Crystal record: HfTiNb6 (Cmmm)

The starting structure is a calculated one from the Alexandria database (agm005749073).

Structure relaxed by PBEsol in a DFT program. Relaxed separately: the hybrid HSE06, the machine-learned potential MACE-MPA-0 and r2SCAN.

Computing times, on virtual CPUs of a shared AMD EPYC server
Method | k-points | One run
PBEsol | 7×7×8 | 61 s on 1 CPU
r2SCAN | 7×7×8 | 1.7 min on 1 CPU
HSE06 | 6×6×7 | 1.8 min on 6 CPUs
MACE-MPA-0 | n/a | under 1 s on 1 CPU
PBEsol+DMFT (w2dynamics) | 8×6×6 | not given
One run is the wall time to compute the 8-atom cell from scratch, at fixed geometry with those k-points, plus any analysis of its bands, orbitals and charges, which differs between methods. DMFT's k-points and times are for primitive cells, which can have fewer atoms, and one run covers its bands and all the iterations of its loop.

PBEsol: This metal's shear constants change too much with the k-mesh or smearing to give. HSE06 tends to make a metal's bands too wide and its moments too large, so a GGA is often nearer to measurement. The density of states is a broadened average over interpolated bands, and can be 20% or more from the value at the Fermi level itself.

The crystal is orthorhombic (Cmmm). Its primitive cell in POSCAR format:
HfTiNb6
1.0
3.2788 -4.6554 0
3.2788 4.6554 0
0 0 4.655
Ti Nb Hf
1 6 1
Direct
0.5 0.5 0
0 0.5 0
0.5 0 0
0.2595 0.2595 0.5
0.7405 0.7405 0.5
0.7501 0.2499 0.5
0.2499 0.7501 0.5
0 0 0

Property | Method and value
Formation energy (eV/atom) | PBEsol gives 0.051, HSE06 gives 0.100, MACE-MPA-0 gives 0.053, r2SCAN gives 0.062
Volume per atom (Å³) | PBEsol gives 17.76, HSE06 gives 18.22, MACE-MPA-0 gives 18.56, r2SCAN gives 18.34
Bulk modulus (GPa) | PBEsol gives 160, MACE-MPA-0 gives 134
Density of states at E_F (states/eV per atom) | PBEsol gives 1.62, HSE06 gives 1.26, r2SCAN gives 1.55
Highest phonon at Γ (cm⁻¹) | PBEsol gives 209, MACE-MPA-0 gives 184

It has no band gap in PBEsol. It has none in HSE06 either. Dynamical mean-field theory (PBEsol+DMFT in w2dynamics; U = 3 eV and J = 0.48 eV on Nb d; U = 3.7 eV and J = 0.57 eV on Ti d) describes the paramagnet at 600 K. Such results depend on U and J. The paramagnet is a Fermi liquid. It has a mass enhancement of 1.1 and no large unscreened d moment.

At 0 K, PBEsol finds no imaginary vibration in a supercell of 96 atoms. In PBEsol it is unstable against its elements.